Relaxed structures: La2DyAg

In La2DyAg, every Dy atom was replaced by Sm, Tb, Er or Lu. Each began in the structure of La2DyAg, and the atoms and the lattice relaxed within its symmetry.

La2SmAg (I4/mmm), spin-polarized, not the ground state, relaxed in r2SCAN:
{"group": "I4/mmm", "cell": {"a": 5.447, "c": 17.895}, "sites": [["Ag", "4d", 0, 0.5, 0.25], ["La", "4c", 0, 0.5, 0], ["La", "4e", 0, 0, 0.1485], ["Sm", "4e", 0, 0, 0.3515]]}

La2TbAg (I4/mmm), spin-polarized, relaxed in r2SCAN:
{"group": "I4/mmm", "cell": {"a": 5.287, "c": 17.673}, "sites": [["Ag", "4d", 0, 0.5, 0.25], ["La", "4c", 0, 0.5, 0], ["La", "4e", 0, 0, 0.1408], ["Tb", "4e", 0, 0, 0.3481]]}

La2LuAg (I4/mmm), relaxed in r2SCAN:
{"group": "I4/mmm", "cell": {"a": 5.259, "c": 17.219}, "sites": [["Ag", "4d", 0, 0.5, 0.25], ["La", "4c", 0, 0.5, 0], ["La", "4e", 0, 0, 0.1363], ["Lu", "4e", 0, 0, 0.3414]]}
